Relaxed structures: MoSn2S6

Sheets with different numbers of layers were taken from layered MoSn2S6, stacked as in the bulk. Each sheet stands free in vacuum, and its atoms and in-plane lattice relaxed.

MoSn2S6 (C2/m), spin-polarized, relaxed in vdW-DF (SIESTA):
{"group": "C2/m", "cell": {"a": 13.763, "b": 3.651, "c": 8.971, "beta": 103.4}, "sites": [["Mo", "2c", 0, 0, 0.5], ["S", "4i", 0.0247, 0, 0.7766], ["S", "4i", 0.1292, 0.5, 0.5191], ["S", "4i", 0.1868, 0.5, 0.1332], ["Sn", "4i", 0.173, 0.5, 0.8256]]}

A sheet of MoSn2S6 (C2/m), 1 layer, spin-polarized, unstable to distortion according to a learned potential, relaxed in rev-vdW-DF2 (VASP):
9
Lattice="9.8427 0.0003 0 -0.627 3.4566 0 0 0 16.0669" pbc="T T F"
S 7.466 1.354 6.497
S 3.832 2.48 6.618
S 1.227 0.223 6.653
Mo 3.165 0.574 8.033
Sn 6.039 2.881 7.966
Sn 9.506 1.724 8.101
S 5.102 0.926 9.414
S 1.87 2.124 9.449
S 8.079 3.251 9.57

A sheet of MoSn2S6 (C2/m), 1 layer, spin-polarized, unstable to distortion according to a learned potential, relaxed in vdW-DF (SIESTA):
9
Lattice="10.0817 -0.0173 0 -0.6484 3.5745 0 0 0 16.0669" pbc="T T F"
S 7.649 1.388 6.466
S 1.28 0.232 6.637
S 3.893 2.552 6.596
Sn 6.164 2.964 7.938
Mo 3.24 0.588 8.033
Sn 9.75 1.769 8.129
S 5.201 0.943 9.43
S 1.939 2.198 9.471
S 8.265 3.345 9.601

A sheet of MoSn2S6 (C2/m), 2 layers, spin-polarized, relaxed in rev-vdW-DF2 (VASP):
18
Lattice="9.8759 0.0007 0 -0.629 3.4675 0 0 0 21.7034" pbc="T T F"
S 7.579 1.375 6.292
S 1.401 0.254 6.645
S 3.781 2.477 6.775
Sn 6.147 2.906 7.751
Sn -0.252 1.745 7.882
Mo 3.297 0.598 8.36
S 5.269 0.956 9.396
S 8.19 3.276 9.358
S 1.823 2.121 9.529
S 1.002 0.182 12.174
S 7.432 1.348 12.308
S 3.882 2.495 12.345
Mo 9.404 1.706 13.343
Sn 3.077 0.558 13.822
Sn 5.925 2.866 13.952
S 8.291 3.295 14.928
S 1.424 2.049 15.059
S 5.122 0.929 15.411

A sheet of MoSn2S6 (C2/m), 2 layers, spin-polarized, relaxed in vdW-DF (SIESTA):
18
Lattice="10.1735 -0.0012 0 -0.6486 3.5757 0 0 0 21.7034" pbc="T T F"
S 7.81 1.417 6.091
S 1.414 0.257 6.445
S 3.863 2.547 6.604
Sn 6.329 2.995 7.562
Sn -0.248 1.802 7.721
Mo 3.399 0.617 8.203
S 8.449 3.379 9.222
S 5.349 0.97 9.286
S 1.908 2.193 9.381
S 1.002 0.182 12.323
S 7.734 1.403 12.418
S 3.986 2.57 12.482
Mo 9.685 1.757 13.5
Sn 3.158 0.573 13.982
Sn 6.106 2.954 14.141
S 8.572 3.402 15.099
S 1.496 2.118 15.258
S 5.273 0.957 15.613
